Relaxed structures: Zn2SSe

In Zn2SSe, every Zn atom was replaced by Mg, Cd or Hg. Each began in the structure of Zn2SSe, and the atoms and the lattice relaxed within its symmetry.

Zn2SSe (P3m1), relaxed in LDA (VASP):
{"group": "P3m1", "cell": {"a": 3.843, "c": 12.603}, "sites": [["S", "1a", 0, 0, 0.4333], ["S", "1c", "2/3", "1/3", 0.193], ["Se", "1b", "1/3", "2/3", 0.9416], ["Se", "1c", "2/3", "1/3", 0.6811], ["Zn", "1a", 0, 0, 0.25], ["Zn", "1b", "1/3", "2/3", 0.7504], ["Zn", "1c", "2/3", "1/3", 0.0111], ["Zn", "1c", "2/3", "1/3", 0.4895]]}

Mg2SSe (P3m1), relaxed in LDA (VASP):
{"group": "P3m1", "cell": {"a": 4.068, "c": 13.188}, "sites": [["Mg", "1a", 0, 0, 0.2504], ["Mg", "1b", "1/3", "2/3", 0.7494], ["Mg", "1c", "2/3", "1/3", 0.0108], ["Mg", "1c", "2/3", "1/3", 0.4872], ["S", "1a", 0, 0, 0.4339], ["S", "1c", "2/3", "1/3", 0.1951], ["Se", "1b", "1/3", "2/3", 0.9426], ["Se", "1c", "2/3", "1/3", 0.6807]]}

Cd2SSe (P3m1), relaxed in LDA (VASP):
{"group": "P3m1", "cell": {"a": 4.17, "c": 13.629}, "sites": [["Cd", "1a", 0, 0, 0.2499], ["Cd", "1b", "1/3", "2/3", 0.7502], ["Cd", "1c", "2/3", "1/3", 0.0105], ["Cd", "1c", "2/3", "1/3", 0.4894], ["S", "1a", 0, 0, 0.4339], ["S", "1c", "2/3", "1/3", 0.1939], ["Se", "1b", "1/3", "2/3", 0.9413], ["Se", "1c", "2/3", "1/3", 0.681]]}

Hg2SSe (P3m1), relaxed in LDA (VASP):
{"group": "P3m1", "cell": {"a": 4.211, "c": 13.79}, "sites": [["Hg", "1a", 0, 0, 0.2495], ["Hg", "1b", "1/3", "2/3", 0.7506], ["Hg", "1c", "2/3", "1/3", 0.0109], ["Hg", "1c", "2/3", "1/3", 0.4895], ["S", "1a", 0, 0, 0.4339], ["S", "1c", "2/3", "1/3", 0.1936], ["Se", "1b", "1/3", "2/3", 0.941], ["Se", "1c", "2/3", "1/3", 0.6809]]}
